Relaxed structures from a DFT study of Se on O's site in Si2ON2 (Cmc21)

They can include metastable forms and reference structures, such as a clean host or a free molecule. Learned potentials proposed many of the starting structures, and made any amorphous part.

A periodic cell (N32O15SeSi32), relaxed in r2SCAN:
80
Lattice="8.8846 -5.5009 0 -8.8846 -5.5009 0 0 -5.5009 -9.712" pbc="T T T"
Si -1.577 -10.214 -9.7
Si 1.576 -10.214 -9.699
Si 7.062 -10.15 -9.711
Si -7.061 -10.149 -9.711
O -4.523 -12.476 -9.526
O 4.523 -12.473 -9.529
O -0.001 -9.915 -9.426
Se 0.001 -14.504 -9.174
N -6.972 -11.692 -8.962
N 6.973 -11.693 -8.962
N -6.031 -8.971 -8.969
N 6.032 -8.972 -8.969
N -1.982 -11.723 -8.947
N 1.982 -11.723 -8.948
N -2.497 -8.953 -8.949
N 2.496 -8.953 -8.949
Si -1.573 -11.851 -7.279
Si 1.571 -11.851 -7.28
Si -5.902 -9.08 -7.256
Si -2.815 -9.08 -7.261
Si 2.814 -9.08 -7.261
Si 5.901 -9.081 -7.256
Si -1.57 -6.299 -7.283
Si 1.57 -6.298 -7.283
O -0.001 -12.168 -7.021
O 0 -6.58 -7.002
O -4.359 -9.405 -6.887
O 4.359 -9.405 -6.889
N -2.523 -13.077 -6.534
N 2.522 -13.076 -6.534
N -6.87 -10.314 -6.536
N -1.891 -10.327 -6.53
N 1.89 -10.327 -6.53
N 6.869 -10.314 -6.536
N -2.46 -7.562 -6.529
N 2.461 -7.561 -6.529
Si -6.014 -7.428 -4.855
Si -2.865 -7.422 -4.863
Si 2.865 -7.422 -4.864
Si 6.014 -7.429 -4.855
Si -1.581 -4.679 -4.876
Si 1.581 -4.679 -4.876
Si -1.563 -10.179 -4.85
Si 1.563 -10.179 -4.85
O 0 -4.371 -4.682
O 0 -9.85 -4.559
O -4.44 -7.11 -4.614
O 4.44 -7.11 -4.613
N -1.95 -11.687 -4.104
N 1.951 -11.687 -4.104
N -6.419 -8.93 -4.103
N -2.5 -8.936 -4.111
N 2.5 -8.935 -4.111
N 6.419 -8.93 -4.103
N -1.95 -6.182 -4.099
N 1.95 -6.182 -4.099
Si -2.922 -9.074 -2.453
Si 2.921 -9.074 -2.452
Si -1.574 -6.358 -2.427
Si 1.573 -6.357 -2.427
Si -7.302 -6.32 -2.43
Si 7.302 -6.32 -2.43
Si -2.818 -3.592 -2.433
Si 2.817 -3.592 -2.433
O 0 -12.048 -2.181
O -4.492 -9.387 -2.213
O 4.491 -9.386 -2.212
O -0.001 -6.698 -2.206
N -2.068 -10.348 -1.68
N 2.067 -10.348 -1.679
N -6.456 -7.603 -1.668
N -2.534 -7.58 -1.67
N 2.531 -7.579 -1.67
N 6.457 -7.603 -1.669
N -1.925 -4.846 -1.665
N 1.924 -4.846 -1.665
Si -2.975 -7.412 -0.007
Si 2.975 -7.411 -0.008
Si -2.821 -1.94 -0.009
Si 2.821 -1.94 -0.009

A periodic cell (N32O15SeSi32, charge +2), relaxed in r2SCAN:
80
Lattice="8.8846 -5.5009 0 -8.8846 -5.5009 0 0 -5.5009 -9.712" pbc="T T T"
O -0.001 -9.832 -9.47
O -4.429 -12.687 -9.431
O 4.428 -12.677 -9.441
N -6.911 -11.717 -8.952
N 6.914 -11.718 -8.952
N -2.491 -8.953 -8.96
N 2.487 -8.955 -8.96
N -2.371 -14.401 -8.935
N 2.377 -14.402 -8.935
Se -0.01 -14.283 -8.905
N -1.937 -11.674 -8.944
N 1.934 -11.677 -8.945
Si -1.581 -11.789 -7.258
Si 1.579 -11.79 -7.259
Si -2.893 -9.081 -7.296
Si 2.892 -9.083 -7.296
Si -1.576 -6.353 -7.258
Si 1.577 -6.352 -7.258
O -4.481 -9.413 -7.156
O 4.481 -9.415 -7.16
Si -6.05 -9.077 -7.219
Si 6.05 -9.077 -7.218
O 0 -6.689 -7.085
O -0.001 -12.039 -6.982
N -2.474 -13.066 -6.52
N 2.472 -13.067 -6.52
N -6.953 -10.338 -6.516
N -1.996 -10.307 -6.51
N 1.996 -10.308 -6.51
N 6.953 -10.338 -6.516
N -2.532 -7.573 -6.536
N 2.533 -7.573 -6.537
Si -1.571 -10.16 -4.854
Si 1.572 -10.16 -4.854
Si -2.886 -7.416 -4.858
Si 2.887 -7.416 -4.859
Si -6.022 -7.42 -4.846
Si 6.022 -7.419 -4.846
Si -1.565 -4.679 -4.839
Si 1.564 -4.679 -4.838
O 0.001 -9.822 -4.623
O -4.454 -7.085 -4.605
O 4.454 -7.083 -4.605
O 0 -4.339 -4.582
N -1.92 -11.686 -4.108
N 1.921 -11.686 -4.107
N -6.375 -8.941 -4.107
N -2.512 -8.928 -4.106
N 2.513 -8.929 -4.107
N 6.374 -8.941 -4.107
N -1.942 -6.191 -4.106
N 1.941 -6.193 -4.107
Si -2.895 -9.06 -2.454
Si 2.894 -9.059 -2.454
Si -7.317 -6.367 -2.451
Si 7.318 -6.366 -2.451
Si -1.564 -6.334 -2.441
Si 1.56 -6.335 -2.442
Si -2.871 -3.601 -2.437
Si 2.87 -3.602 -2.437
O -4.444 -9.421 -2.152
O 4.443 -9.417 -2.15
O -0.002 -6.671 -2.181
O 0.001 -12.137 -2.133
N -1.973 -10.339 -1.703
N 1.974 -10.339 -1.703
N -6.378 -7.584 -1.682
N -2.502 -7.571 -1.677
N 2.497 -7.571 -1.678
N 6.38 -7.584 -1.682
N -1.943 -4.833 -1.676
N 1.94 -4.833 -1.676
Si -7.091 -4.773 -0.055
Si 7.105 -4.774 -0.056
Si -2.855 -7.364 -0.026
Si 2.855 -7.365 -0.027
Si -1.56 -4.673 -0.01
Si 1.557 -4.675 -0.01
Si -2.885 -1.986 -0.018
Si 2.885 -1.99 -0.017

A periodic cell (N32O15SeSi32, charge -2), relaxed in r2SCAN:
80
Lattice="8.8846 -5.5009 0 -8.8846 -5.5009 0 0 -5.5009 -9.712" pbc="T T T"
Si -1.235 -15.626 -9.7
Si 1.239 -15.633 -9.709
O 4.495 -12.555 -9.477
O -4.497 -12.548 -9.475
O 0.002 -9.905 -9.474
N -2.628 -14.512 -9.079
N 2.618 -14.515 -9.08
N -7.06 -11.686 -8.962
N -1.976 -11.706 -8.969
N 1.974 -11.71 -8.971
N 7.057 -11.681 -8.959
N -2.467 -8.92 -8.975
N 2.472 -8.924 -8.977
Se -0.007 -14.544 -7.915
Si -6.031 -9.109 -7.366
Si 6.03 -9.104 -7.363
Si -1.587 -11.82 -7.296
Si 1.585 -11.823 -7.299
Si -2.87 -9.061 -7.309
Si 2.87 -9.064 -7.309
Si -1.561 -6.31 -7.275
Si 1.558 -6.313 -7.277
O -4.44 -9.311 -7.096
O 4.439 -9.308 -7.088
O 0 -11.86 -6.968
O -0.002 -6.609 -6.892
N -2.462 -13.098 -6.555
N 2.458 -13.104 -6.558
N -6.736 -10.409 -6.468
N 6.731 -10.408 -6.465
N -2.038 -10.335 -6.531
N 2.038 -10.339 -6.534
N -2.452 -7.593 -6.528
N 2.448 -7.595 -6.53
Si -1.587 -10.178 -4.882
Si 1.589 -10.181 -4.884
Si -6.03 -7.447 -4.892
Si -2.863 -7.437 -4.869
Si 2.863 -7.44 -4.871
Si 6.029 -7.441 -4.888
Si -1.602 -4.698 -4.869
Si 1.6 -4.701 -4.87
O 0.001 -9.857 -4.693
O -4.449 -7.133 -4.66
O 4.447 -7.13 -4.658
O 0 -4.417 -4.688
N -1.959 -11.686 -4.125
N 1.958 -11.691 -4.13
N -6.417 -8.932 -4.095
N -2.487 -8.936 -4.099
N 2.491 -8.941 -4.102
N 6.421 -8.926 -4.093
N -1.959 -6.195 -4.085
N 1.956 -6.2 -4.087
Si -7.318 -6.313 -2.452
Si -2.852 -9.101 -2.413
Si 2.856 -9.105 -2.416
Si -1.584 -6.338 -2.422
Si 1.581 -6.341 -2.424
Si 7.321 -6.308 -2.447
Si -2.86 -3.563 -2.427
Si 2.864 -3.568 -2.428
O 0.001 -12.214 -2.277
O -4.447 -9.404 -2.216
O 4.45 -9.399 -2.215
O -0.002 -6.654 -2.179
N -1.899 -10.313 -1.695
N 1.909 -10.321 -1.699
N -6.402 -7.562 -1.684
N -2.527 -7.561 -1.685
N 2.523 -7.566 -1.688
N 6.404 -7.556 -1.682
N -1.943 -4.818 -1.677
N 1.945 -4.823 -1.679
Si -2.932 -7.463 -0.011
Si 2.929 -7.467 -0.015
Si -1.582 -4.693 -0.002
Si 1.584 -4.695 -0.004
Si -2.804 -1.873 0
Si 2.804 -1.877 -0.001

A periodic cell (N32O15SeSi32, charge -4), relaxed in r2SCAN:
80
Lattice="8.8846 -5.5009 0 -8.8846 -5.5009 0 0 -5.5009 -9.712" pbc="T T T"
Si -1.386 -15.54 -9.706
Si 1.385 -15.54 -9.698
Si -1.612 -10.232 -9.693
Si 1.607 -10.232 -9.69
O -4.54 -12.478 -9.623
O 4.54 -12.469 -9.636
O -0.002 -9.986 -9.463
N -6.996 -11.686 -8.961
N 6.997 -11.685 -8.963
N -5.997 -8.983 -9.004
N 6.007 -8.986 -9.008
N -2.478 -8.924 -8.971
N 2.472 -8.925 -8.969
N -2.114 -11.661 -8.949
N 2.112 -11.66 -8.945
Se 0.003 -13.696 -8.443
Si -1.408 -12.056 -7.307
Si 1.412 -12.058 -7.303
Si -5.89 -9.081 -7.32
Si -2.8 -9.131 -7.285
Si 2.799 -9.13 -7.284
Si 5.894 -9.081 -7.323
Si -1.578 -6.303 -7.313
Si 1.577 -6.302 -7.311
O -0.001 -6.546 -6.958
O -4.348 -9.436 -6.906
O 4.35 -9.43 -6.914
N -1.888 -10.38 -6.587
N 1.894 -10.382 -6.583
N -6.825 -10.337 -6.535
N 6.825 -10.337 -6.537
N -6.279 -7.591 -6.522
N -2.443 -7.593 -6.538
N 2.44 -7.593 -6.536
N 6.283 -7.591 -6.526
O 0.003 -11.936 -6.343
Si -1.543 -10.232 -4.923
Si 1.544 -10.232 -4.92
Si -2.836 -7.466 -4.874
Si 2.835 -7.465 -4.872
Si -5.984 -7.443 -4.871
Si 5.984 -7.444 -4.875
Si -1.593 -4.689 -4.901
Si 1.593 -4.688 -4.9
O 0 -4.386 -4.709
O -4.405 -7.149 -4.57
O 4.406 -7.149 -4.573
O 0 -9.846 -4.541
N -1.994 -11.701 -4.125
N 1.995 -11.7 -4.12
N -2.476 -8.972 -4.133
N 2.475 -8.97 -4.13
N -6.418 -8.943 -4.104
N 6.416 -8.945 -4.107
N -1.937 -6.198 -4.113
N 1.937 -6.197 -4.11
Si -2.881 -9.116 -2.453
Si -7.3 -6.302 -2.453
Si 7.298 -6.303 -2.457
Si 2.877 -9.114 -2.449
Si -1.585 -6.362 -2.43
Si 1.583 -6.361 -2.427
Si -2.825 -3.584 -2.436
Si 2.823 -3.584 -2.433
O -0.001 -12.118 -2.299
O -4.481 -9.376 -2.249
O 4.478 -9.375 -2.249
O -0.002 -6.673 -2.221
N -2.027 -10.358 -1.702
N 2.022 -10.356 -1.698
N -6.48 -7.604 -1.682
N -2.525 -7.592 -1.696
N 2.521 -7.591 -1.692
N 6.48 -7.606 -1.685
N -1.933 -4.843 -1.683
N 1.93 -4.843 -1.68
Si -2.98 -7.439 -0.005
Si 2.981 -7.437 -0.002
Si -2.79 -1.89 -0.016
Si 2.788 -1.891 -0.013

A periodic cell (N32O15SeSi32, charge -3, atomic moments summing to 0.6 μB), relaxed in r2SCAN:
80
Lattice="8.8846 -5.5009 0 -8.8846 -5.5009 0 0 -5.5009 -9.712" pbc="T T T"
Si -1.603 -10.213 -9.7
Si 1.6 -10.212 -9.699
O 4.503 -12.533 -9.552
O -4.502 -12.539 -9.545
O -0.001 -9.952 -9.474
N -6.999 -11.687 -8.963
N 7 -11.689 -8.964
N -6.148 -9.011 -9.034
N 6.153 -9.014 -9.035
N -2.477 -8.922 -8.97
N 2.472 -8.92 -8.969
N -2.071 -11.661 -8.949
N 2.071 -11.659 -8.947
Se 0.001 -13.727 -8.345
Si -1.441 -11.998 -7.303
Si 1.443 -11.998 -7.302
Si -5.961 -9.093 -7.335
Si -2.837 -9.123 -7.293
Si 2.836 -9.122 -7.293
Si 5.962 -9.094 -7.337
Si -1.576 -6.325 -7.302
Si 1.575 -6.323 -7.301
O -4.401 -9.413 -6.994
O 4.401 -9.409 -6.997
O 0 -6.592 -6.973
N -1.957 -10.378 -6.569
N 1.959 -10.378 -6.568
N -2.562 -13.1 -6.532
N 2.564 -13.098 -6.53
N -6.852 -10.35 -6.53
N 6.851 -10.352 -6.53
N -2.462 -7.598 -6.538
N 2.461 -7.597 -6.536
O 0.001 -11.82 -6.446
Si -1.553 -10.216 -4.918
Si 1.553 -10.215 -4.917
Si -2.845 -7.459 -4.87
Si 2.845 -7.458 -4.869
Si -5.992 -7.441 -4.876
Si 5.993 -7.442 -4.878
Si -1.59 -4.687 -4.888
Si 1.59 -4.686 -4.888
O 0 -4.376 -4.684
O 0 -9.83 -4.577
O -4.416 -7.136 -4.589
O 4.417 -7.136 -4.59
N -1.978 -11.699 -4.124
N 1.978 -11.697 -4.121
N -2.479 -8.964 -4.122
N 2.477 -8.962 -4.121
N -6.402 -8.943 -4.103
N 6.4 -8.945 -4.104
N -1.94 -6.197 -4.109
N 1.941 -6.195 -4.107
Si -7.311 -6.319 -2.455
Si 7.31 -6.321 -2.458
Si -2.856 -9.11 -2.44
Si 2.854 -9.108 -2.439
Si -1.583 -6.346 -2.43
Si 1.582 -6.344 -2.429
Si -2.858 -3.582 -2.434
Si 2.856 -3.58 -2.432
O 0 -12.186 -2.277
O -4.451 -9.398 -2.226
O 4.448 -9.398 -2.227
O -0.001 -6.651 -2.21
N -1.944 -10.34 -1.701
N 1.941 -10.337 -1.699
N -6.426 -7.583 -1.686
N -2.512 -7.583 -1.69
N 2.51 -7.581 -1.688
N 6.427 -7.585 -1.688
N -1.947 -4.832 -1.68
N 1.944 -4.83 -1.679
Si -1.343 -10.109 -0.004
Si 1.343 -10.106 0
Si -2.933 -7.451 -0.003
Si 2.934 -7.448 -0.003
Si -2.814 -1.895 -0.01
Si 2.813 -1.895 -0.008

A periodic cell (N32O15SeSi32, charge -1, atomic moments summing to 0.5 μB), relaxed in r2SCAN:
80
Lattice="8.8846 -5.5009 0 -8.8846 -5.5009 0 0 -5.5009 -9.712" pbc="T T T"
Si -1.561 -10.199 -9.695
Si 1.604 -10.225 -9.703
Si 7.104 -10.084 -9.651
O 4.489 -12.543 -9.526
O -4.536 -12.413 -9.548
O 0.024 -9.919 -9.436
N -7.002 -11.725 -8.957
N 1.977 -11.744 -8.959
N -6.144 -9.032 -9.026
N 2.527 -8.961 -8.96
N 5.916 -8.969 -8.998
N -2.463 -8.928 -8.951
N -1.994 -11.699 -8.946
N 6.938 -11.66 -8.949
Se -0.146 -14.421 -8.711
Si -1.56 -11.854 -7.283
Si 1.59 -11.856 -7.287
Si -5.941 -9.122 -7.326
Si -2.825 -9.077 -7.273
Si 2.837 -9.078 -7.269
Si 5.913 -9.054 -7.267
Si -1.588 -6.285 -7.277
Si 1.552 -6.317 -7.296
O 0.016 -12.076 -6.956
O -4.381 -9.408 -6.972
O -0.022 -6.581 -6.982
O 4.372 -9.364 -6.856
N 2.513 -13.115 -6.564
N -2.526 -13.053 -6.521
N -6.857 -10.349 -6.532
N -1.91 -10.319 -6.528
N 1.944 -10.343 -6.542
N 6.819 -10.322 -6.508
N -2.469 -7.564 -6.526
N 2.439 -7.578 -6.527
Si -1.546 -10.168 -4.859
Si 1.595 -10.2 -4.868
Si -6.009 -7.469 -4.889
Si -2.855 -7.418 -4.861
Si 2.864 -7.436 -4.87
Si -1.589 -4.666 -4.872
Si 1.583 -4.702 -4.885
Si 6.015 -7.399 -4.844
O 0.002 -4.376 -4.694
O 0.028 -9.86 -4.595
O -4.438 -7.142 -4.627
O 4.435 -7.096 -4.606
N -1.958 -11.654 -4.082
N 1.964 -11.723 -4.146
N -6.401 -8.962 -4.112
N 2.531 -8.957 -4.127
N -2.456 -8.915 -4.098
N 6.443 -8.898 -4.093
N -1.961 -6.165 -4.088
N 1.935 -6.206 -4.102
Si 2.943 -9.105 -2.462
Si -7.264 -6.343 -2.463
Si -2.875 -9.065 -2.436
Si 1.575 -6.375 -2.429
Si -1.577 -6.336 -2.418
Si 7.345 -6.287 -2.412
Si -2.79 -3.551 -2.424
Si 2.855 -3.616 -2.441
O 0.033 -12.106 -2.244
O -4.447 -9.42 -2.237
O 4.525 -9.344 -2.208
O -0.005 -6.686 -2.197
N 2.13 -10.395 -1.735
N -6.429 -7.631 -1.685
N -2.54 -7.553 -1.667
N 2.512 -7.611 -1.688
N 6.47 -7.558 -1.657
N 1.955 -4.867 -1.67
N -1.903 -4.816 -1.664
N -1.96 -10.294 -1.646
Si -7.314 -4.684 -0.066
Si 2.933 -7.477 -0.018
Si -3 -7.393 -0.004
Si -2.83 -1.917 -0.001
Si 2.816 -1.922 -0.014

A periodic cell (N32O15SeSi32, charge +2), relaxed in r2SCAN:
80
Lattice="8.8846 -5.5009 0 -8.8846 -5.5009 0 0 -5.5009 -9.712" pbc="T T T"
O -0.01 -9.854 -9.468
O -4.429 -12.729 -9.429
O 4.431 -12.668 -9.446
N 6.922 -11.737 -8.954
N -2.502 -8.968 -8.957
N 2.472 -8.976 -8.952
N -2.347 -14.412 -8.924
N 2.422 -14.425 -8.934
Se -0.129 -14.282 -8.926
N -6.888 -11.735 -8.946
N -1.952 -11.685 -8.937
N 1.93 -11.698 -8.944
Si -1.584 -11.806 -7.254
Si 1.575 -11.811 -7.259
Si -2.889 -9.094 -7.287
Si 2.885 -9.101 -7.291
Si -1.57 -6.366 -7.262
Si 1.584 -6.362 -7.253
O 4.477 -9.431 -7.171
Si -6.041 -9.087 -7.218
Si 6.046 -9.096 -7.21
O -4.473 -9.423 -7.121
O 0.008 -6.695 -7.092
O -0.004 -12.058 -6.983
N -2.478 -13.084 -6.515
N 2.47 -13.081 -6.515
N 6.946 -10.357 -6.51
N -6.95 -10.348 -6.515
N -1.994 -10.324 -6.507
N 1.992 -10.328 -6.508
N -2.517 -7.588 -6.532
N 2.533 -7.589 -6.534
Si -1.574 -10.178 -4.851
Si 1.569 -10.178 -4.852
Si -2.883 -7.434 -4.856
Si 2.885 -7.43 -4.857
Si -6.021 -7.432 -4.843
Si 6.021 -7.438 -4.841
Si -1.565 -4.699 -4.836
Si 1.564 -4.691 -4.838
O -0.002 -9.841 -4.62
O -4.451 -7.1 -4.608
O 4.453 -7.104 -4.598
O -0.001 -4.355 -4.585
N -1.921 -11.704 -4.107
N 1.925 -11.698 -4.099
N -6.378 -8.954 -4.102
N 6.375 -8.96 -4.104
N -2.514 -8.947 -4.101
N 2.506 -8.942 -4.106
N -1.939 -6.211 -4.101
N 1.942 -6.205 -4.105
Si 2.896 -9.067 -2.459
Si -2.895 -9.083 -2.449
Si -7.32 -6.382 -2.445
Si -1.563 -6.354 -2.437
Si 1.56 -6.351 -2.44
Si 7.312 -6.383 -2.45
Si -2.87 -3.619 -2.434
Si 2.867 -3.618 -2.434
O 4.441 -9.434 -2.152
O -0.001 -6.689 -2.178
O -0.002 -12.149 -2.132
O -4.448 -9.433 -2.147
N -1.978 -10.361 -1.703
N 1.981 -10.351 -1.695
N -6.383 -7.599 -1.676
N -2.5 -7.591 -1.673
N 2.498 -7.586 -1.674
N 6.382 -7.605 -1.68
N -1.95 -4.854 -1.672
N 1.937 -4.849 -1.674
Si 7.164 -4.797 -0.06
Si -2.855 -7.38 -0.024
Si 2.859 -7.384 -0.02
Si -6.978 -4.793 -0.046
Si -1.569 -4.687 -0.006
Si 1.547 -4.697 -0.008
Si -2.885 -1.994 -0.015
Si 2.885 -2.024 -0.015

A periodic cell (N32O15SeSi32, charge +1, atomic moments summing to 0.7 μB), relaxed in r2SCAN:
80
Lattice="8.8846 -5.5009 0 -8.8846 -5.5009 0 0 -5.5009 -9.712" pbc="T T T"
Se 0.038 -14.471 -9.652
Si -6.97 -10.198 -9.707
Si -1.549 -10.24 -9.698
Si 1.596 -10.238 -9.698
Si 7.02 -10.201 -9.707
O -4.503 -12.512 -9.524
O 4.55 -12.507 -9.525
O 0.023 -9.936 -9.421
N -6.951 -11.714 -8.953
N -1.957 -11.749 -8.951
N 6.999 -11.717 -8.954
N 2.004 -11.746 -8.947
N -6.051 -8.981 -8.944
N -2.475 -8.984 -8.943
N 2.519 -8.982 -8.941
N 6.1 -8.985 -8.942
Si -1.548 -11.883 -7.281
Si 1.595 -11.884 -7.279
Si -2.793 -9.116 -7.254
Si 2.838 -9.115 -7.252
Si -1.547 -6.333 -7.269
Si 1.594 -6.331 -7.269
Si -5.883 -9.104 -7.23
Si 5.929 -9.105 -7.228
O 0.023 -12.264 -7.074
O 0.023 -6.63 -7.023
O -4.341 -9.454 -6.887
O 4.387 -9.453 -6.885
N -2.509 -13.095 -6.527
N 2.557 -13.095 -6.525
N -1.845 -10.355 -6.529
N 1.892 -10.355 -6.528
N -6.887 -10.326 -6.539
N 6.933 -10.328 -6.54
N -2.452 -7.589 -6.53
N 2.496 -7.587 -6.527
Si -2.846 -7.443 -4.862
Si 2.891 -7.441 -4.861
Si -1.551 -4.699 -4.864
Si 1.596 -4.698 -4.864
Si -1.536 -10.202 -4.845
Si 1.581 -10.201 -4.845
Si -5.986 -7.448 -4.845
Si 6.031 -7.449 -4.848
O -4.415 -7.125 -4.594
O 4.461 -7.125 -4.596
O 0.023 -4.381 -4.647
O 0.022 -9.865 -4.538
N -1.92 -11.714 -4.102
N 1.966 -11.712 -4.101
N -6.388 -8.954 -4.101
N -2.485 -8.961 -4.112
N 2.528 -8.958 -4.112
N 6.431 -8.956 -4.102
N -1.921 -6.208 -4.102
N 1.967 -6.206 -4.098
Si -2.917 -9.087 -2.464
Si 2.961 -9.085 -2.464
Si -7.28 -6.352 -2.433
Si -1.549 -6.379 -2.431
Si 1.593 -6.378 -2.428
Si 7.324 -6.354 -2.434
Si -2.791 -3.621 -2.43
Si 2.835 -3.619 -2.429
O 0.022 -12.034 -2.159
O -4.475 -9.409 -2.19
O 4.518 -9.409 -2.192
O 0.022 -6.731 -2.198
N -2.076 -10.38 -1.674
N 2.12 -10.378 -1.674
N -6.445 -7.629 -1.66
N -2.506 -7.607 -1.668
N 2.549 -7.608 -1.665
N 6.488 -7.631 -1.662
N -1.898 -4.873 -1.663
N 1.942 -4.871 -1.663
Si -2.953 -7.426 -0.007
Si 2.999 -7.421 -0.006
Si -2.794 -1.98 -0.002
Si 2.84 -1.98 -0.001

A periodic cell (N32O15SeSi32, charge -1, atomic moments summing to 0.5 μB), relaxed in r2SCAN:
80
Lattice="8.8846 -5.5009 0 -8.8846 -5.5009 0 0 -5.5009 -9.712" pbc="T T T"
O 4.504 -12.497 -9.627
O -4.479 -12.578 -9.526
O -0.01 -9.953 -9.464
Se 0.144 -14.203 -9.317
N -1.962 -11.793 -8.974
N -6.965 -11.677 -9.004
N 2.041 -11.694 -8.965
N 6.158 -9.087 -9.02
N -5.932 -9.023 -9.009
N -2.535 -9.031 -8.971
N 2.472 -8.944 -8.984
N 6.894 -11.789 -8.935
Si -1.556 -11.912 -7.306
Si 1.594 -11.869 -7.317
Si 5.953 -9.16 -7.328
Si -5.886 -9.109 -7.296
Si -2.82 -9.143 -7.276
Si 2.838 -9.098 -7.308
Si -1.575 -6.379 -7.309
Si 1.571 -6.316 -7.329
O 0.022 -12.156 -7.016
O 4.389 -9.429 -6.974
O 0.01 -6.626 -7.037
O -4.36 -9.443 -6.856
N -2.485 -13.157 -6.569
N 2.539 -13.1 -6.571
N -1.905 -10.397 -6.552
N 6.88 -10.39 -6.552
N -6.873 -10.333 -6.573
N 1.92 -10.342 -6.562
N 2.478 -7.577 -6.574
N -2.427 -7.647 -6.526
Si -1.565 -10.243 -4.873
Si 1.572 -10.205 -4.889
Si -6.002 -7.455 -4.891
Si -2.851 -7.492 -4.876
Si 6.035 -7.496 -4.896
Si 2.878 -7.449 -4.907
Si -1.575 -4.742 -4.9
Si 1.589 -4.703 -4.911
O 4.459 -7.166 -4.667
O 0.005 -4.422 -4.704
O 0.003 -9.898 -4.607
O -4.425 -7.156 -4.643
N -1.94 -11.756 -4.136
N 1.976 -11.705 -4.138
N -6.418 -8.951 -4.133
N -2.498 -9.003 -4.126
N 2.497 -8.954 -4.149
N 6.426 -8.992 -4.127
N -1.947 -6.24 -4.12
N 1.976 -6.202 -4.137
Si -2.903 -9.154 -2.459
Si 2.912 -9.099 -2.487
Si 1.583 -6.373 -2.466
Si 7.314 -6.378 -2.452
Si -7.294 -6.339 -2.461
Si -2.819 -3.641 -2.456
Si 2.829 -3.608 -2.461
Si -1.577 -6.41 -2.449
O 0.018 -12.145 -2.264
O 4.483 -9.424 -2.264
O 0.008 -6.705 -2.264
O -4.488 -9.427 -2.242
N -2.044 -10.414 -1.717
N 2.048 -10.363 -1.71
N 6.472 -7.667 -1.686
N -6.423 -7.608 -1.701
N -2.522 -7.642 -1.704
N 2.54 -7.596 -1.721
N -1.943 -4.905 -1.685
N 1.919 -4.857 -1.701
Si -2.922 -7.53 -0.024
Si 2.956 -7.445 -0.041
Si -1.591 -4.773 -0.007
Si 7.335 -4.759 -0.032
Si 1.579 -4.72 -0.018
Si -7.109 -4.603 -0.018
Si -2.849 -1.993 -0.024
Si 2.838 -1.936 -0.037

A periodic cell (N32O15SeSi32, charge -2), relaxed in r2SCAN:
80
Lattice="8.8846 -5.5009 0 -8.8846 -5.5009 0 0 -5.5009 -9.712" pbc="T T T"
Si 1.217 -15.582 -9.665
O -4.479 -12.628 -9.486
O 4.499 -12.502 -9.503
O -0.033 -9.905 -9.494
N -2.537 -14.554 -9.097
N -6.183 -9.011 -9.113
N -7.05 -11.657 -8.964
N -1.975 -11.738 -8.994
N 1.97 -11.694 -8.972
N -2.521 -8.956 -8.999
N 2.434 -8.907 -8.976
N -1.832 -6.231 -8.99
Se 0.138 -14.435 -7.93
Si -6.095 -9.075 -7.373
Si 6.048 -9.145 -7.396
Si -1.598 -11.837 -7.319
Si 1.573 -11.819 -7.297
Si -2.924 -9.084 -7.327
Si 2.871 -9.068 -7.319
Si -1.556 -6.353 -7.306
Si 1.575 -6.308 -7.278
O 4.45 -9.347 -7.156
O -4.486 -9.287 -7.076
O -0.017 -11.824 -6.952
O 0.008 -6.62 -6.934
N -2.453 -13.142 -6.591
N -2.086 -10.363 -6.557
N -2.459 -7.617 -6.55
N 2.488 -13.053 -6.538
N -6.722 -10.417 -6.454
N 6.784 -10.424 -6.51
N 2.027 -10.324 -6.532
N 2.467 -7.594 -6.537
Si -1.615 -10.212 -4.915
Si 1.564 -10.168 -4.888
Si -2.87 -7.46 -4.889
Si 6.019 -7.489 -4.927
Si -6.025 -7.416 -4.876
Si 2.853 -7.434 -4.872
Si -1.587 -4.728 -4.895
Si 1.609 -4.689 -4.87
O -0.033 -9.87 -4.713
O 4.446 -7.165 -4.675
O 0.003 -4.412 -4.703
O -4.44 -7.117 -4.629
N -1.964 -11.735 -4.174
N 1.954 -11.663 -4.109
N -2.524 -8.974 -4.131
N 6.395 -8.977 -4.126
N -6.434 -8.905 -4.09
N 2.441 -8.919 -4.096
N -1.934 -6.232 -4.117
N 1.966 -6.183 -4.083
Si -2.888 -9.131 -2.453
Si 7.283 -6.367 -2.499
Si -2.903 -3.615 -2.459
Si 2.811 -9.092 -2.41
Si -1.581 -6.368 -2.446
Si -7.357 -6.287 -2.438
Si 1.581 -6.326 -2.424
Si 2.832 -3.541 -2.424
O -0.032 -12.229 -2.289
O -4.479 -9.384 -2.209
O 4.404 -9.444 -2.249
O 0.001 -6.658 -2.187
N -1.978 -10.384 -1.748
N 1.814 -10.276 -1.682
N -2.51 -7.608 -1.712
N 6.375 -7.61 -1.716
N -6.422 -7.529 -1.68
N 2.529 -7.543 -1.69
N -1.98 -4.859 -1.699
N 1.919 -4.801 -1.681
Si -1.286 -10.218 -0.1
Si -2.906 -7.507 -0.037
Si 2.939 -7.449 -0.016
Si -1.612 -4.716 -0.024
Si 1.557 -4.685 -0.004
Si -2.829 -1.911 -0.029
Si 2.798 -1.867 -0.001
